Computed properties of RbTlSn2Cl6 (R3)

RbTlSn2Cl6 was derived from KTlPb2Cl6 (R3) by replacing K by Rb, then replacing Pb by Sn.

The geometry is from PBEsol (our DFT code, 420 eV cutoff) under symmetry constraints. Single-point runs followed with the hybrid DD-RSH-CAM+SOC (our DFT code). Values from the hybrid HSE06 (our DFT code) follow a separate relaxation.

Computing times, on virtual CPUs of a shared AMD EPYC server
Method | k-points | One run
PBEsol (our DFT code) | 4×4×4 | 27 s on 1 CPU
r2SCAN (our DFT code) | 4×4×4 | 21 s on 1 CPU
mTASK (VASP) | 4×4×4 | not given
DD-RSH-CAM+SOC (our DFT code) | 2×2×2 | 2.1 min on 2 CPUs
HSE06 (our DFT code) | 2×2×2 | 39 s on 1 CPU
One run is the wall time to compute the 10-atom cell from scratch, at fixed geometry with those k-points, plus any analysis of its bands, orbitals and charges, which differs between methods. One run of DD-RSH-CAM+SOC (our DFT code) leaves out the run for its permittivity. Semilocal runs correct the energies, forces and stresses of HSE06 (our DFT code) for a coarse k-mesh, and a single run's time leaves them out.

DD-RSH-CAM is a range-separated dielectric-dependent hybrid on PBE, with full exact exchange at short range and a share 1/ε∞ at long range. Its range is here the published mean, and isn't fitted. By the cell's electronic permittivity in r2SCAN, 1/ε∞ is 25.9%. The HSE06 k-mesh is coarse, which can put its gap about 0.05 eV off.

The crystal is trigonal (R3). Its primitive cell in extended XYZ format, in Å:
10
Lattice="-3.9348 5.9929 2.2718 3.9348 5.9929 2.2718 0 5.9929 -4.5436" pbc="T T T"
Cl 1.333 6.767 -1.602
Cl 0.721 6.767 1.955
Cl -2.054 6.767 -0.353
Cl -1.354 9.711 2.894
Cl -1.829 9.711 -2.62
Cl 3.184 9.711 -0.274
Rb 0 0.358 0
Tl 0 9.151 0
Sn 0 14.143 0
Sn 0 5.134 0

Band gap (eV): PBEsol gives 2.33, HSE06 gives 3.95, DD-RSH-CAM+SOC gives 3.72
Formation energy (eV/atom): PBEsol gives −1.250, HSE06 gives −1.287
Volume per atom (Å³): PBEsol gives 32.14, HSE06 gives 36.35
Mean static permittivity: PBEsol gives 17.8
Bulk modulus (GPa): PBEsol gives 12, HSE06 gives 4
Harmonic-mean electron mass (m_e): PBEsol gives 0.759, HSE06 gives 0.801

In PBEsol the gap is direct; the valence edge is mainly Cl p and Sn s; the conduction edge is mainly Sn p. r2SCAN in our DFT code disagrees on the mean static permittivity, giving 10.5. LDA in the program GPAW disagrees on the volume per atom, giving 28.14 Å³.

At 0 K, PBEsol finds no imaginary vibration at the zone centre.